Crystal record: NaPVO4 (C2/c)

The starting structure is that of TlCuPO4 (C2/c), with Cu replaced by V, and Tl replaced by Na.

VASP relaxed the atoms and the lattice in PBE+U, with PBE PAW potentials (O, Na_pv, P, V_pv), a 520 eV cutoff, Gaussian smearing of 0.05 eV, U = 3.25 eV on V d and 5×5×2 k-points along the computed cell's own vectors. r2SCAN was run once at that geometry, with no U, from the same starting spins. The spins are collinear and spin–orbit coupling is left out, so no moment has an orbital part. An atom's moment is the part within a sphere round it, so the atoms' moments needn't add up to the cell's. In a test, such moments on V to Ni lay typically 0.2 to 0.4 μB from measured ordered moments. In a test, a search of spin orders like the one below ended with antiparallel spins for three in four known antiferromagnets, and with parallel ones for seven in eight ferromagnets.

Computing times, on virtual CPUs of a shared Intel Xeon server
Method | k-points | Work | Runs | Total CPU time
PBE+U (VASP) | 5×5×2 | 1 cell of 28 atoms, relaxed | 8 | 5.1 h
r2SCAN (VASP) | 5×5×2 | 1 cell of 28 atoms, fixed geometry | 1 | 86 min
A total includes any relaxation, mostly from another method's geometry, and further runs for band edges, spin states, other properties or references, whose cells and meshes can differ.

The atoms moved far, or the cell changed much in shape, as it relaxed. So its bonds may not be those of the starting structure. The PBE+U formation energy is against the pure elements, each relaxed by the same method but with no U on V. It includes the fitted corrections of Wang et al. (2021) that the Materials Project uses: −0.687 eV for each O and −1.700 eV for each V. In a test on known compounds, such values lay typically 0.05 eV per atom from measured enthalpies, and over 0.18 in one case of ten. It doesn't show whether the crystal is stable against other compounds.

Net spin moment of the 28-atom cell: PBE+U gives 0.00 μB, r2SCAN gives 0.00 μB
Formation energy: PBE+U gives −2.528 eV/atom
Volume: PBE+U gives 14.44 Å³ per atom

In PBE+U the state given has antiparallel spins that cancel, and a gap at the computed k-points. Its spins started with sizes of 3 μB on V. The crystal was first relaxed from a start with parallel spins, and two other patterns of signs were then tried at that geometry. The lower lay 48 meV per atom of V below the first state, so it was relaxed in its turn and is the one given. The first had parallel spins, with a net moment of 12.00 μB for this cell. An order that wasn't tried may lie lower. The relaxation kept the symmetry of the atoms and their starting spins. Any distortions of under 0.02 Å were then averaged out.

The crystal is monoclinic (C2/c). Its 28-atom cell in JSON:
{"lattice_angstrom": [[3.0287, -3.9173, 0.4634], [3.0287, 3.9173, 0.4634], [1.0171, 0.0, 17.1915]], "species": ["O", "O", "O", "O", "O", "O", "O", "O", "O", "O", "O", "O", "O", "O", "O", "O", "Na", "Na", "Na", "Na", "P", "P", "P", "P", "V", "V", "V", "V"], "fractional": [[0.9936, 0.4391, 0.6986], [0.5609, 0.0064, 0.8014], [0.0064, 0.5609, 0.3014], [0.4391, 0.9936, 0.1986], [0.7861, 0.3493, 0.4461], [0.6507, 0.2139, 0.0539], [0.2139, 0.6507, 0.5539], [0.3493, 0.7861, 0.9461], [0.512, 0.608, 0.6628], [0.392, 0.488, 0.8372], [0.488, 0.392, 0.3372], [0.608, 0.512, 0.1628], [0.1929, 0.9558, 0.6625], [0.0442, 0.8071, 0.8375], [0.8071, 0.0442, 0.3375], [0.9558, 0.1929, 0.1625], [0.7309, 0.3564, 0.5759], [0.6436, 0.2691, 0.9241], [0.2691, 0.6436, 0.4241], [0.3564, 0.7309, 0.0759], [0.2342, 0.672, 0.6397], [0.328, 0.7658, 0.8603], [0.7658, 0.328, 0.3603], [0.672, 0.2342, 0.1397], [0.2733, 0.2174, 0.7516], [0.7826, 0.7267, 0.7484], [0.7267, 0.7826, 0.2484], [0.2174, 0.2733, 0.2516]]}

Spin moments in μB, in the same order of atoms:
PBE+U: 0.00 0.00 0.00 0.00 0.00 0.00 0.00 0.00 0.00 0.00 0.00 0.00 0.00 0.00 0.00 0.00 0.00 0.00 0.00 0.00 0.00 0.00 0.00 0.00 2.69 −2.69 2.69 −2.69
r2SCAN: 0.00 0.00 0.00 0.00 0.00 0.00 0.00 0.00 0.00 0.00 0.00 0.00 0.01 −0.01 0.01 −0.01 0.00 0.00 0.00 0.00 0.00 0.00 0.00 0.00 2.60 −2.60 2.60 −2.60